Crystal record: ZrTi2Co3Cu6 (Fmmm)

ZrTi2Co3Cu6 was derived from ZrCoCu2 (I4/mmm) by replacing 66.7% of the Zr by Ti in an ordered pattern.

We optimised the atoms and lattice with plane-wave r2SCAN, keeping the symmetry. For comparison we relaxed it with the hybrid HSE06 and PBEsol.

Computing times, on virtual CPUs of a shared AMD EPYC server
Method | k-points | One run
r2SCAN | 8×8×8 | 3.8 min on 1 CPU
PBEsol | 8×8×8 | 2.4 min on 1 CPU
HSE06 | 8×8×8 | 1.7 min on 16 CPUs
PBEsol+DMFT (w2dynamics) | 8×8×8 | not given
One run is the wall time to compute the 12-atom cell from scratch, at fixed geometry with those k-points, plus any analysis of its bands, orbitals and charges, which differs between methods. DMFT's k-points and times are for primitive cells, which can have fewer atoms, and one run covers its bands and all the iterations of its loop.

The properties listed below are for a state with no moment on Co. HSE06 tends to make a metal's bands too wide and its moments too large, so a GGA is often nearer to measurement. The density of states is a broadened average over interpolated bands, and can be 20% or more from the value at the Fermi level itself.

data_ZrTi2Co3Cu6
_symmetry_space_group_name_H-M 'Fmmm'
_symmetry_Int_Tables_number 69
_cell_length_a 4.946
_cell_length_b 8.132
_cell_length_c 14.849
_cell_angle_alpha 90
_cell_angle_beta 90
_cell_angle_gamma 90
loop_
_atom_site_label
_atom_site_fract_x
_atom_site_fract_y
_atom_site_fract_z
Co1 0 0 0.327
Co2 0 0 0
Cu1 0.25 0.25 0.0863
Cu2 0.25 0.25 0.25
Ti1 0 0 0.1669
Zr1 0 0 0.5

At 0 K, PBEsol finds no imaginary vibration at the zone centre. Its r2SCAN energy of mixing from ZrCoCu2 and TiCoCu2 in the I4/mmm structure is +9 meV/atom.

Formation energy (eV/atom): r2SCAN gives −0.103, HSE06 gives 0.031, PBEsol gives −0.189
Volume per atom (Å³): r2SCAN gives 12.44, HSE06 gives 12.51, PBEsol gives 12.26
Bulk modulus (GPa): r2SCAN gives 176, PBEsol gives 180
Density of states within 0.4 eV of E_F (states/eV per atom): r2SCAN gives 0.40, HSE06 gives 0.27, PBEsol gives 0.42
Shear modulus (GPa): r2SCAN gives 59, PBEsol gives 64

It has no band gap in r2SCAN. It has none in HSE06 either. The machine-learned potential SevenNet-l3i5 disagrees on the shear modulus, giving 24 GPa. Dynamical mean-field theory (PBEsol+DMFT in w2dynamics; U = 7.3 eV and J = 0.88 eV on Co d; U = 3.7 eV and J = 0.57 eV on Ti d) describes the paramagnet at 600 K. Such results depend on U and J. The paramagnet is a Fermi liquid. It has a mass enhancement of 1.1 and no large unscreened d moment.